Relaxed structures: Hf3S4Se2

Sheets with different numbers of (0001) layers were taken from layered Hf3S4Se2, stacked as in the bulk. Each sheet stands free in vacuum, and its atoms and in-plane lattice relaxed.

A sheet of Hf3S4Se2 (P31m), 1 layer, relaxed in HSE06+D3 (VASP):
9
Lattice="6.3392 0 0 -3.1696 5.4899 0 0 0 16.0599" pbc="T T F"
Se 3.17 1.83 6.525
Se 0 3.66 6.525
S 0 0 6.718
Hf 4.245 0 8.137
Hf 1.047 1.814 8.137
Hf -2.123 3.676 8.137
S 2.129 0 9.539
S -1.065 1.844 9.539
S 2.105 3.646 9.539

A sheet of Hf3S4Se2 (P31m), 1 layer, relaxed in rVV10 (our DFT code):
9
Lattice="6.4272 0 0 -3.2136 5.5661 0 0 0 16.0599" pbc="T T F"
Se 3.214 1.855 6.495
Se 0 3.711 6.495
S 0 0 6.702
Hf 4.304 0 8.142
Hf 1.062 1.839 8.142
Hf -2.152 3.728 8.142
S 2.16 0 9.558
S -1.08 1.871 9.558
S 2.133 3.695 9.558

A sheet of Hf3S4Se2 (P31m), 1 layer, relaxed in r2SCAN+D3(BJ) (our DFT code):
9
Lattice="6.367 0 0 -3.1835 5.514 0 0 0 16.0599" pbc="T T F"
Se 3.184 1.838 6.525
Se 0 3.676 6.525
S 0 0 6.716
Hf 4.263 0 8.137
Hf 1.052 1.822 8.137
Hf -2.132 3.692 8.137
S 2.139 0 9.539
S -1.069 1.852 9.539
S 2.114 3.662 9.539

A sheet of Hf3S4Se2 (P31m), 2 layers, relaxed in HSE06+D3 (VASP):
18
Lattice="6.3366 0 0 -3.1683 5.4876 0 0 0 22.0548" pbc="T T F"
Se 3.168 1.829 6.419
Se 0 3.658 6.419
S 0 0 6.611
Hf 4.243 0 8.031
Hf 1.047 1.813 8.031
Hf -2.122 3.675 8.031
S 2.127 0 9.431
S -1.064 1.842 9.431
S 2.105 3.645 9.431
Se 3.168 1.829 12.63
Se 0 3.658 12.63
S 0 0 12.815
Hf 4.244 0 14.237
Hf 1.046 1.812 14.237
Hf -2.122 3.675 14.237
S 2.128 0 15.64
S -1.064 1.843 15.64
S 2.104 3.645 15.64

A sheet of Hf3S4Se2 (P31m), 2 layers, relaxed in rVV10 (our DFT code):
18
Lattice="6.4247 0 0 -3.2123 5.5639 0 0 0 22.0548" pbc="T T F"
Se 3.212 1.855 6.484
Se 0 3.709 6.484
S 0 0 6.69
Hf 4.302 0 8.131
Hf 1.061 1.838 8.131
Hf -2.151 3.726 8.131
S 2.157 0 9.549
S -1.079 1.868 9.549
S 2.134 3.696 9.549
Se 3.212 1.855 12.505
Se 0 3.709 12.505
S 0 0 12.696
Hf 4.304 0 14.147
Hf 1.06 1.837 14.147
Hf -2.152 3.727 14.147
S 2.159 0 15.564
S -1.079 1.87 15.564
S 2.133 3.694 15.564

A sheet of Hf3S4Se2 (P31m), 2 layers, relaxed in r2SCAN+D3(BJ) (our DFT code):
18
Lattice="6.3608 0 0 -3.1804 5.5086 0 0 0 22.0548" pbc="T T F"
Se 3.18 1.836 6.505
Se 0 3.672 6.505
S 0 0 6.696
Hf 4.259 0 8.119
Hf 1.051 1.82 8.119
Hf -2.13 3.689 8.119
S 2.135 0 9.52
S -1.067 1.849 9.52
S 2.113 3.66 9.52
Se 3.18 1.836 12.543
Se 0 3.672 12.543
S 0 0 12.721
Hf 4.26 0 14.15
Hf 1.05 1.819 14.15
Hf -2.13 3.69 14.15
S 2.136 0 15.554
S -1.068 1.85 15.554
S 2.112 3.659 15.554

A sheet of Hf3S4Se2 (P31m), 3 layers, relaxed in HSE06+D3 (VASP):
27
Lattice="6.3329 0 0 -3.1665 5.4845 0 0 0 28.0497" pbc="T T F"
Se 3.166 1.828 6.395
Se 0 3.656 6.395
S 0 0 6.586
Hf 4.241 0 8.006
Hf 1.046 1.812 8.006
Hf -2.12 3.673 8.006
S 2.126 0 9.406
S -1.063 1.841 9.406
S 2.104 3.644 9.406
Se 3.166 1.828 12.527
Se 0 3.656 12.527
S 0 0 12.71
Hf 4.241 0 14.132
Hf 1.046 1.811 14.132
Hf -2.121 3.673 14.132
S 2.125 0 15.531
S -1.063 1.841 15.531
S 2.104 3.644 15.531
Se 3.166 1.828 18.65
Se 0 3.656 18.65
S 0 0 18.834
Hf 4.241 0 20.256
Hf 1.046 1.811 20.256
Hf -2.121 3.673 20.256
S 2.127 0 21.659
S -1.063 1.842 21.659
S 2.103 3.643 21.659

A sheet of Hf3S4Se2 (P31m), 3 layers, relaxed in rVV10 (our DFT code):
27
Lattice="6.4248 0 0 -3.2124 5.564 0 0 0 28.0497" pbc="T T F"
Se 3.212 1.855 6.492
Se 0 3.709 6.492
S 0 0 6.698
Hf 4.302 0 8.139
Hf 1.061 1.838 8.139
Hf -2.151 3.726 8.139
S 2.157 0 9.557
S -1.079 1.868 9.557
S 2.134 3.696 9.557
Se 3.212 1.855 12.495
Se 0 3.709 12.495
S 0 0 12.685
Hf 4.304 0 14.136
Hf 1.06 1.837 14.136
Hf -2.152 3.727 14.136
S 2.156 0 15.555
S -1.078 1.867 15.555
S 2.134 3.697 15.555
Se 3.212 1.855 18.492
Se 0 3.709 18.492
S 0 0 18.683
Hf 4.304 0 20.135
Hf 1.06 1.837 20.135
Hf -2.152 3.727 20.135
S 2.159 0 21.552
S -1.079 1.87 21.552
S 2.133 3.694 21.552

A sheet of Hf3S4Se2 (P31m), 3 layers, relaxed in r2SCAN+D3(BJ) (our DFT code):
27
Lattice="6.3586 0 0 -3.1793 5.5067 0 0 0 28.0497" pbc="T T F"
Se 3.179 1.836 6.497
Se 0 3.671 6.497
S 0 0 6.688
Hf 4.258 0 8.11
Hf 1.05 1.819 8.11
Hf -2.129 3.687 8.11
S 2.134 0 9.513
S -1.067 1.848 9.513
S 2.112 3.659 9.513
Se 3.179 1.836 12.525
Se 0 3.671 12.525
S 0 0 12.703
Hf 4.259 0 14.132
Hf 1.05 1.819 14.132
Hf -2.129 3.688 14.132
S 2.133 0 15.533
S -1.067 1.847 15.533
S 2.113 3.659 15.533
Se 3.179 1.836 18.546
Se 0 3.671 18.546
S 0 0 18.724
Hf 4.259 0 20.153
Hf 1.05 1.819 20.153
Hf -2.129 3.688 20.153
S 2.135 0 21.557
S -1.068 1.849 21.557
S 2.112 3.658 21.557

A sheet of Hf3S4Se2 (P31m), 4 layers, relaxed in HSE06+D3 (VASP):
36
Lattice="6.3329 0 0 -3.1665 5.4845 0 0 0 34.0445" pbc="T T F"
Se 3.166 1.828 6.396
Se 0 3.656 6.396
S 0 0 6.588
Hf 4.241 0 8.007
Hf 1.046 1.812 8.007
Hf -2.12 3.673 8.007
S 2.126 0 9.407
S -1.063 1.841 9.407
S 2.104 3.644 9.407
Se 3.166 1.828 12.499
Se 0 3.656 12.499
S 0 0 12.681
Hf 4.242 0 14.102
Hf 1.046 1.811 14.102
Hf -2.121 3.673 14.102
S 2.125 0 15.5
S -1.063 1.84 15.5
S 2.104 3.644 15.5
Se 3.166 1.828 18.553
Se 0 3.656 18.553
S 0 0 18.733
Hf 4.242 0 20.155
Hf 1.046 1.811 20.155
Hf -2.121 3.673 20.155
S 2.125 0 21.553
S -1.063 1.84 21.553
S 2.104 3.644 21.553
Se 3.166 1.828 24.646
Se 0 3.656 24.646
S 0 0 24.828
Hf 4.241 0 26.25
Hf 1.046 1.811 26.25
Hf -2.121 3.673 26.25
S 2.127 0 27.653
S -1.063 1.842 27.653
S 2.103 3.643 27.653

A sheet of Hf3S4Se2 (P31m), 4 layers, relaxed in rVV10 (our DFT code):
36
Lattice="6.4239 0 0 -3.2119 5.5632 0 0 0 34.0445" pbc="T T F"
Se 3.212 1.854 6.484
Se 0 3.709 6.484
S 0 0 6.69
Hf 4.302 0 8.131
Hf 1.061 1.838 8.131
Hf -2.151 3.725 8.131
S 2.157 0 9.55
S -1.078 1.868 9.55
S 2.133 3.695 9.55
Se 3.212 1.854 12.494
Se 0 3.709 12.494
S 0 0 12.684
Hf 4.303 0 14.136
Hf 1.06 1.837 14.136
Hf -2.152 3.727 14.136
S 2.156 0 15.554
S -1.078 1.867 15.554
S 2.134 3.696 15.554
Se 3.212 1.854 18.49
Se 0 3.709 18.49
S 0 0 18.681
Hf 4.303 0 20.132
Hf 1.06 1.837 20.132
Hf -2.152 3.727 20.132
S 2.156 0 21.551
S -1.078 1.867 21.551
S 2.134 3.696 21.551
Se 3.212 1.854 24.494
Se 0 3.709 24.494
S 0 0 24.685
Hf 4.303 0 26.137
Hf 1.06 1.836 26.137
Hf -2.152 3.727 26.137
S 2.158 0 27.554
S -1.079 1.869 27.554
S 2.133 3.694 27.554

A sheet of Hf3S4Se2 (P31m), 4 layers, relaxed in r2SCAN+D3(BJ) (our DFT code):
36
Lattice="6.3578 0 0 -3.1789 5.506 0 0 0 34.0445" pbc="T T F"
Se 3.179 1.835 6.493
Se 0 3.671 6.493
S 0 0 6.684
Hf 4.257 0 8.107
Hf 1.05 1.819 8.107
Hf -2.129 3.687 8.107
S 2.134 0 9.509
S -1.067 1.848 9.509
S 2.112 3.658 9.509
Se 3.179 1.835 12.518
Se 0 3.671 12.518
S 0 0 12.696
Hf 4.258 0 14.125
Hf 1.05 1.818 14.125
Hf -2.129 3.688 14.125
S 2.133 0 15.527
S -1.066 1.847 15.527
S 2.112 3.659 15.527
Se 3.179 1.835 18.527
Se 0 3.671 18.527
S 0 0 18.704
Hf 4.258 0 20.133
Hf 1.05 1.818 20.133
Hf -2.129 3.688 20.133
S 2.133 0 21.535
S -1.066 1.847 21.535
S 2.112 3.659 21.535
Se 3.179 1.835 24.544
Se 0 3.671 24.544
S 0 0 24.722
Hf 4.258 0 26.152
Hf 1.05 1.818 26.152
Hf -2.129 3.688 26.152
S 2.135 0 27.556
S -1.067 1.849 27.556
S 2.111 3.657 27.556
